Relaxed structures from a DFT study of interstitial N in CdSe (P63mc)

They can include metastable forms and reference structures, such as a clean host or a free molecule. Learned potentials proposed many of the starting structures, and made any amorphous part.

A periodic cell (Cd24NSe24, charge +3), relaxed in DD-RSH-CAM:
49
Lattice="8.6326 0 -7.0431 -4.3163 7.476 -7.0431 4.3163 7.476 7.0431" pbc="T T T"
Cd 1.969 8.494 -10.404
Se 6.374 8.783 -7.969
Se 4.346 4.952 -7.893
Se 2.101 8.658 -7.85
Cd 7.996 2.74 -7.834
Cd 8.552 9.964 -7.086
Cd 2.202 6.156 -7.007
Cd 6.423 6.335 -7.048
Cd 4.238 9.937 -6.979
Cd 6.441 13.636 -6.995
Cd 0.164 10.022 -6.788
N -3.185 9.372 -5.2
Se 8.221 2.697 -4.954
Se 4.491 2.495 -4.511
Se 8.626 9.924 -4.453
Se 6.557 6.188 -4.413
Se 2.319 6.253 -4.392
Se 4.434 9.933 -4.372
Se 6.609 13.648 -4.386
Se -2.078 6.121 -4.313
Se 0.223 9.956 -4.223
Cd 0.191 5.029 -3.598
Cd 4.41 4.951 -3.548
Cd -1.82 8.558 -3.455
Cd 6.545 8.668 -3.453
Cd 8.719 12.344 -3.46
Cd 4.454 12.396 -3.511
Cd 8.721 5.173 -3.391
Cd 2.376 8.684 -3.377
Cd 0.126 12.466 -3.444
Se 10.5 8.498 -1.143
Se -0.031 5.193 -0.974
Se 4.28 4.838 -0.921
Se 4.337 12.475 -0.868
Se 8.606 4.923 -0.836
Se 2.127 8.704 -0.768
Se 6.347 8.653 -0.793
Se -0.008 12.495 -0.843
Cd 8.547 9.921 -0.13
Cd 6.406 6.12 -0.034
Cd 2.222 6.187 -0.041
Cd 4.237 10.009 0.069
Se 1.654 1.532 0.19
Cd 2.172 13.422 0.168
Se 2.269 6.039 2.577
Se 6.594 6.124 2.626
Cd 6.576 8.677 2.733
Se 4.342 9.94 2.77
Cd 2.107 8.555 3.245

A periodic cell (Cd24NSe24, charge +2, net moment 1 μB), relaxed in DD-RSH-CAM:
49
Lattice="8.6326 0 -7.0431 -4.3163 7.476 -7.0431 4.3163 7.476 7.0431" pbc="T T T"
Cd 2.116 8.559 -10.49
Se 4.31 4.956 -7.891
Se 2.047 8.692 -7.895
Se 6.367 8.779 -7.942
Cd 8.029 2.752 -7.63
Cd 8.565 9.959 -7.092
Cd 2.152 6.192 -7.044
Cd 6.404 6.315 -7.036
Cd 4.194 9.949 -7.007
Cd 6.442 13.628 -7.016
Cd -2.204 6.135 -6.865
Cd 0.02 9.983 -6.824
N -3.065 9.262 -5.101
Se 8.28 2.639 -4.857
Se 4.46 2.48 -4.484
Se 8.635 9.93 -4.452
Se 6.549 6.201 -4.402
Se 2.305 6.253 -4.418
Se 4.444 9.961 -4.387
Se 6.585 13.641 -4.395
Se -2.053 6.066 -4.287
Se 0.246 9.959 -4.24
Cd 0.216 4.979 -3.59
Cd 4.4 4.952 -3.556
Cd 8.722 5.04 -3.502
Cd 6.549 8.676 -3.466
Cd 4.433 12.424 -3.493
Cd 8.705 12.358 -3.466
Cd -1.748 8.502 -3.41
Cd 2.393 8.688 -3.404
Cd 0.112 12.463 -3.447
Se 10.534 8.536 -1.102
Se -0.042 5.196 -0.979
Se 4.282 4.854 -0.925
Se 8.612 4.927 -0.9
Se 4.261 12.519 -0.855
Se 2.13 8.691 -0.793
Se 6.344 8.674 -0.808
Se 0.003 12.483 -0.839
Cd 6.421 6.123 -0.073
Cd 8.546 9.926 -0.103
Cd 2.211 6.171 -0.028
Cd 4.222 10.032 0.031
Se 1.715 1.478 0.18
Se 2.27 6.081 2.59
Se 6.577 6.119 2.594
Se 4.339 9.929 2.718
Cd 6.563 8.665 2.755
Cd 2.115 8.588 3.298

A periodic cell (Cd24NSe24, charge +1, net moment 2 μB), relaxed in DD-RSH-CAM:
49
Lattice="8.6326 0 -7.0431 -4.3163 7.476 -7.0431 4.3163 7.476 7.0431" pbc="T T T"
Cd 4.301 4.984 -10.481
Cd 2.154 8.699 -10.487
Cd 6.459 8.708 -10.489
Se 6.492 8.662 -7.857
Se 4.272 5.013 -7.848
Se 2.212 8.676 -7.849
Cd 4.332 2.516 -7.08
Cd 2.081 6.187 -6.95
Cd 6.482 6.171 -6.988
Cd 4.373 9.912 -6.961
Cd 8.612 9.925 -6.965
Cd 6.381 13.65 -6.971
Cd 8.44 2.387 -6.867
Cd 0.396 10.202 -6.811
Se 4.38 2.51 -4.418
Se 8.625 2.491 -4.274
Se -2.145 6.21 -4.256
Se 2.145 6.228 -4.322
Se 6.487 6.249 -4.342
Se 0 9.967 -4.279
Se 4.312 9.979 -4.317
Se 8.617 9.982 -4.326
Se 6.472 13.707 -4.338
Cd 4.329 4.997 -3.534
Cd 8.627 5 -3.457
Cd 10.766 8.698 -3.525
Cd 4.326 12.477 -3.469
Cd 0.03 4.969 -3.412
Cd 2.178 8.713 -3.443
Cd 6.469 8.731 -3.449
Cd -0.03 12.476 -3.442
Se 2.643 1.572 -1.331
Se 4.291 5.028 -0.882
Se 10.727 8.634 -0.883
Se -0.014 4.84 -0.781
Se 8.581 4.919 -0.823
Se 2.113 8.668 -0.813
Se 6.428 8.771 -0.79
Se -0.099 12.408 -0.815
Se 4.194 12.549 -0.83
N 1.495 0.845 -0.278
Cd 6.456 6.248 -0.037
Cd 4.214 10.03 -0.035
Cd 2.102 6.174 0.058
Cd 1.992 13.578 0.192
Se 6.453 6.146 2.624
Se 4.237 10.01 2.622
Se 2.147 6.209 2.687
Cd 6.443 8.707 2.906

A periodic cell (Cd24NSe24, net moment 1 μB), relaxed in DD-RSH-CAM:
49
Lattice="8.6326 0 -7.0431 -4.3163 7.476 -7.0431 4.3163 7.476 7.0431" pbc="T T T"
N 2.884 6.764 -10.958
Cd 4.32 5.189 -10.499
Cd 2.518 8.893 -10.478
Se 4.342 4.938 -7.866
Se 2.189 8.729 -7.868
Se 6.503 8.724 -7.921
Cd 2.202 6.229 -7.054
Cd -2.114 6.24 -7.021
Cd 6.478 6.232 -7.037
Cd 4.353 9.948 -7
Cd 0.025 9.982 -7.032
Cd 8.628 9.967 -6.996
Cd 4.394 2.447 -6.94
Se 5.664 13.857 -4.816
Se 8.885 2.625 -4.482
Se 2.206 6.204 -4.404
Se -2.062 6.256 -4.389
Se 6.497 6.303 -4.396
Se 4.361 9.802 -4.368
Se 0.112 10.009 -4.387
Se 8.66 10.154 -4.359
Se 4.533 2.501 -4.314
Cd 8.654 5.072 -3.589
Cd 2.365 1.216 -3.54
Cd 0.065 4.973 -3.513
Cd 4.372 4.997 -3.507
Cd 2.173 8.649 -3.461
Cd -2.014 8.741 -3.525
Cd 4.132 12.203 -3.451
Cd 6.617 8.766 -3.449
Se 8.554 4.916 -0.955
Se 2.224 1.229 -0.895
Se 0.016 5.003 -0.87
Se 4.304 4.997 -0.859
Se 10.841 8.744 -0.921
Se 4.347 12.438 -0.857
Se 0.047 12.451 -0.865
Se 2.173 8.738 -0.821
Se 6.541 8.72 -0.811
Cd 10.762 6.18 -0.317
Cd 0.063 2.486 -0.07
Cd 2.161 6.236 0.039
Cd 6.468 6.215 0.023
Cd 4.361 9.954 0.035
Se 6.444 6.204 2.659
Se 2.179 6.363 2.682
Se 4.478 9.963 2.669
Cd 4.279 5.018 3.53
Cd 2.218 8.894 3.486

A periodic cell (Cd24NSe24, charge -1), relaxed in DD-RSH-CAM:
49
Lattice="8.6326 0 -7.0431 -4.3163 7.476 -7.0431 4.3163 7.476 7.0431" pbc="T T T"
Cd 4.437 5.027 -10.554
Se 2.077 8.694 -8.246
Se 4.338 5.175 -7.925
Se 6.511 8.778 -7.872
Cd -2.13 6.267 -7.055
Cd 2.124 6.382 -7.083
Cd 4.142 9.768 -7.098
Cd 0.059 9.925 -7.145
Cd 8.508 2.618 -6.952
Cd 6.543 6.291 -7.018
Cd 6.577 13.232 -7.027
N 6.462 1.928 -6.764
Cd 4.444 2.82 -6.829
Cd 6.491 1.305 -4.55
Se 0.11 9.96 -4.464
Se -2.064 6.281 -4.405
Se 2.251 6.293 -4.424
Se 6.568 6.298 -4.358
Se 4.405 9.958 -4.423
Se 8.745 10.003 -4.36
Se 6.552 13.621 -4.432
Se 8.806 2.564 -4.287
Se 4.209 2.619 -4.19
Cd 0.078 12.448 -3.593
Cd 0.106 5.054 -3.541
Cd -2.025 8.755 -3.472
Cd 2.248 8.765 -3.496
Cd 4.369 12.45 -3.519
Cd 2.127 1.266 -3.392
Cd 8.687 5.018 -3.418
Cd 4.408 5.106 -3.417
Cd 6.585 8.791 -3.438
Se 10.366 8.089 -1.02
Se 0.05 5.063 -0.905
Se 2.263 8.684 -0.854
Se 0.179 12.307 -0.942
Se 4.338 12.465 -0.867
Se 2.038 1.31 -0.77
Se 8.566 4.813 -0.803
Se 4.438 5.04 -0.783
Se 6.631 8.874 -0.795
Cd 2.229 6.191 0.024
Cd 6.609 6.371 0.025
Cd 4.397 9.968 0.017
Cd 0.099 9.876 0.059
Se 2.214 6.215 2.656
Se 6.55 6.289 2.681
Se 4.347 10.022 2.676
Cd 2.279 8.711 3.565

A periodic cell (Cd24NSe24, charge -3), relaxed in DD-RSH-CAM:
49
Lattice="8.6326 0 -7.0431 -4.3163 7.476 -7.0431 4.3163 7.476 7.0431" pbc="T T T"
N 4.029 7.314 -12.574
Cd 4.245 5.571 -10.98
Cd 2.647 8.421 -11.003
Se 4.26 5.081 -8.115
Se 2.25 8.692 -8.138
Se 6.465 8.663 -7.857
Cd 2.005 6.185 -7.243
Cd 0.12 9.899 -7.168
Cd 4.288 2.636 -7.141
Cd 6.505 6.1 -7.133
Cd 4.283 10.008 -7.101
Cd 8.588 1.833 -6.673
Cd 6.668 13.838 -6.652
Cd -2.772 6.497 -6.641
Se 4.58 2.44 -4.496
Se 2.294 6.105 -4.502
Se 0.07 9.953 -4.5
Se 6.57 6.367 -4.425
Se 4.229 9.918 -4.408
Se 8.669 10.256 -4.449
Se 8.868 2.836 -4.185
Se -1.782 6.231 -4.141
Se 5.925 13.439 -4.032
Cd 2.405 1.213 -3.585
Cd 4.498 4.931 -3.602
Cd 2.136 8.563 -3.579
Cd 6.547 8.911 -3.603
Cd -2.109 8.739 -3.498
Cd 0.266 4.862 -3.317
Cd 8.741 5.289 -3.34
Cd 3.829 12.247 -3.176
Se 2.251 1.257 -0.964
Se 10.647 8.748 -0.998
Se -0.101 12.336 -1.008
Se 4.355 4.976 -0.935
Se 2.14 8.606 -0.917
Se 6.429 8.779 -0.929
Se 0.011 4.654 -0.709
Se 8.768 5.106 -0.721
Se 3.935 12.521 -0.585
Cd 2.085 6.086 -0.033
Cd 6.512 6.257 -0.043
Cd 0.006 9.923 -0.027
Cd 4.25 9.988 -0.008
Se 6.332 6.223 2.592
Se 2.181 6.456 2.582
Se 4.502 9.929 2.628
Cd 4.18 4.97 3.442
Cd 2.192 8.978 3.467

A periodic cell (Cd24NSe24, charge -2, net moment 1 μB), relaxed in DD-RSH-CAM:
49
Lattice="8.6326 0 -7.0431 -4.3163 7.476 -7.0431 4.3163 7.476 7.0431" pbc="T T T"
N 4.146 7.368 -12.527
Cd 2.567 8.473 -10.973
Cd 4.304 5.51 -10.935
Se 4.256 5.066 -8.114
Se 2.207 8.66 -8.133
Se 6.478 8.685 -7.826
Cd 2.038 6.187 -7.169
Cd 4.27 2.622 -7.13
Cd 6.489 6.112 -7.138
Cd 0.116 9.917 -7.128
Cd 4.251 9.965 -7.112
Cd 8.646 9.932 -7.006
Cd 6.549 13.783 -6.823
Cd 8.621 1.922 -6.725
Cd -2.656 6.477 -6.688
Se 4.555 2.445 -4.486
Se 2.263 6.121 -4.466
Se 0.109 10.001 -4.456
Se 6.52 6.353 -4.446
Se 4.251 9.913 -4.426
Se 8.692 10.228 -4.386
Se 6.024 13.455 -4.252
Se 8.871 2.755 -4.196
Se -1.783 6.269 -4.161
Cd 2.373 1.238 -3.581
Cd 4.463 4.935 -3.582
Cd 6.544 8.886 -3.598
Cd 2.162 8.581 -3.545
Cd 8.661 5.226 -3.407
Cd -2.018 8.784 -3.435
Cd 0.232 4.845 -3.322
Cd 3.923 12.282 -3.284
Se 2.254 1.267 -0.953
Se 4.32 4.972 -0.922
Se 2.134 8.633 -0.887
Se 10.671 8.713 -0.937
Se 6.43 8.774 -0.927
Se -0.114 12.385 -0.926
Se 8.654 5.04 -0.791
Se -0.008 4.677 -0.71
Se 4.004 12.53 -0.681
Cd 2.076 6.105 -0.029
Cd 6.462 6.264 -0.043
Cd 4.258 10.006 -0.019
Se 6.353 6.243 2.604
Se 2.155 6.391 2.606
Se 4.457 9.923 2.627
Cd 4.205 5.014 3.494
Cd 2.191 8.891 3.489

A periodic cell (Cd24NSe24, charge +1, net moment 2 μB), relaxed in HSE06:
49
Lattice="8.6326 0 -7.0431 -4.3163 7.476 -7.0431 4.3163 7.476 7.0431" pbc="T T T"
N 2.813 6.599 -10.837
Cd 4.489 5.103 -10.376
Cd 2.368 8.807 -10.387
Se 6.472 8.72 -7.859
Se 4.324 4.961 -7.78
Se 2.158 8.727 -7.796
Cd 2.179 6.234 -6.974
Cd 6.477 6.241 -6.956
Cd -2.167 6.263 -6.962
Cd -0.02 9.982 -6.98
Cd 4.333 9.954 -6.971
Cd 8.61 9.958 -6.976
Cd 4.309 2.454 -6.925
Se 5.919 13.448 -4.873
Se 8.749 2.505 -4.397
Se 4.467 2.436 -4.298
Se 2.207 6.19 -4.337
Se -2.064 6.294 -4.336
Se 6.484 6.291 -4.325
Se 4.34 9.897 -4.33
Se 0.089 9.988 -4.347
Se 8.633 10.133 -4.341
Cd 8.62 4.99 -3.569
Cd 2.253 1.273 -3.464
Cd 4.372 4.957 -3.47
Cd -2.051 8.779 -3.451
Cd 0.052 4.984 -3.447
Cd 2.184 8.649 -3.437
Cd 6.569 8.776 -3.429
Cd 3.908 12.225 -3.284
Se 8.576 4.936 -0.907
Se 10.79 8.801 -0.894
Se 0.075 12.43 -0.892
Se 2.174 1.244 -0.835
Se -0.01 4.997 -0.809
Se 4.288 4.98 -0.826
Se 2.146 8.728 -0.798
Se 6.481 8.732 -0.799
Se 4.31 12.457 -0.756
Cd 10.812 6.242 -0.614
Cd 0.027 2.495 0.004
Cd 6.45 6.223 -0.012
Cd 2.143 6.231 0.062
Cd 4.309 9.943 0.082
Se 6.45 6.277 2.642
Se 2.151 6.302 2.72
Se 4.398 9.983 2.71
Cd 4.31 5.011 3.493
Cd 2.169 8.845 3.492

A periodic cell (Cd24NSe24, charge +1, net moment 2 μB), relaxed in DD-RSH-CAM:
49
Lattice="8.6326 0 -7.0431 -4.3163 7.476 -7.0431 4.3163 7.476 7.0431" pbc="T T T"
N 2.837 6.603 -10.843
Cd 4.51 5.064 -10.373
Cd 2.345 8.837 -10.389
Se 6.475 8.724 -7.859
Se 4.327 4.962 -7.778
Se 2.163 8.728 -7.795
Cd 2.178 6.236 -6.968
Cd 6.482 6.243 -6.959
Cd -2.156 6.264 -6.963
Cd -0.011 9.981 -6.978
Cd 4.338 9.96 -6.965
Cd 8.613 9.969 -6.991
Cd 4.314 2.459 -6.934
Se 5.95 13.449 -4.852
Se 8.741 2.503 -4.404
Se 8.617 10.118 -4.351
Se 4.448 2.432 -4.303
Se 2.201 6.185 -4.335
Se -2.064 6.29 -4.336
Se 6.472 6.283 -4.326
Se 4.329 9.898 -4.327
Se 0.082 9.981 -4.345
Cd 8.604 4.982 -3.559
Cd 2.235 1.266 -3.464
Cd 4.363 4.949 -3.467
Cd 0.048 4.98 -3.443
Cd 2.179 8.645 -3.44
Cd -2.063 8.775 -3.449
Cd 6.55 8.768 -3.428
Cd 3.916 12.234 -3.29
Se 8.585 4.938 -0.897
Se 10.794 8.811 -0.899
Se 0.084 12.437 -0.898
Se 2.182 1.245 -0.834
Se -0.004 5.005 -0.804
Se 4.294 4.983 -0.821
Se 2.151 8.731 -0.796
Se 6.483 8.733 -0.8
Se 4.317 12.46 -0.757
Cd 10.819 6.249 -0.615
Cd 0.033 2.501 -0.003
Cd 6.457 6.226 -0.012
Cd 2.153 6.24 0.072
Cd 4.314 9.946 0.079
Se 6.449 6.274 2.64
Se 2.139 6.295 2.732
Se 4.386 9.98 2.708
Cd 4.309 5.009 3.485
Cd 2.156 8.842 3.486

A periodic cell (Cd24NSe24, atomic moments summing to 0.7 μB), relaxed in r2SCAN+rVV10:
49
Lattice="8.6326 0 -7.0431 -4.3163 7.476 -7.0431 4.3163 7.476 7.0431" pbc="T T T"
Cd 4.357 5.044 -10.576
Se 4.29 5.274 -7.951
Se 2.038 8.794 -7.933
Se 6.474 8.816 -7.905
N 6.346 2.124 -7.425
Cd 8.439 2.572 -6.987
Cd -2.124 6.345 -7.033
Cd 2.075 6.335 -7.029
Cd 6.522 6.34 -7.029
Cd 4.236 9.904 -7.01
Cd 6.612 13.389 -7
Cd 4.32 2.879 -6.927
Se 8.662 2.518 -4.351
Se -2.128 6.292 -4.401
Se 2.181 6.259 -4.388
Se 6.524 6.29 -4.38
Se 0.032 9.983 -4.411
Se 4.368 9.973 -4.371
Se 8.662 10.036 -4.411
Se 6.506 13.747 -4.411
Se 4.289 2.55 -4.314
Cd 2.148 1.265 -3.464
Cd 6.486 1.302 -3.541
Cd 0.012 5.046 -3.506
Cd 4.364 5.049 -3.492
Cd 8.64 4.999 -3.47
Cd 2.188 8.749 -3.516
Cd -2.12 8.765 -3.498
Cd 4.348 12.478 -3.539
Cd 6.552 8.763 -3.443
Se 10.22 8.078 -1.298
Se 0.001 5.051 -0.879
Se 4.426 5.079 -0.854
Se 2.204 8.731 -0.868
Se 0.168 12.395 -0.915
Se 4.297 12.515 -0.889
Se 1.996 1.355 -0.827
Se 8.623 4.909 -0.833
Se 6.58 8.893 -0.812
Cd 2.2 6.219 -0.068
Cd 4.206 2.588 -0.015
Cd 6.598 6.385 0.005
Cd 0.043 9.947 0.005
Cd 4.345 10.02 -0.016
Se 2.171 6.146 2.567
Se 4.355 10.036 2.641
Se 6.508 6.277 2.655
Cd 2.221 8.687 3.221
Cd 4.354 5.003 3.492
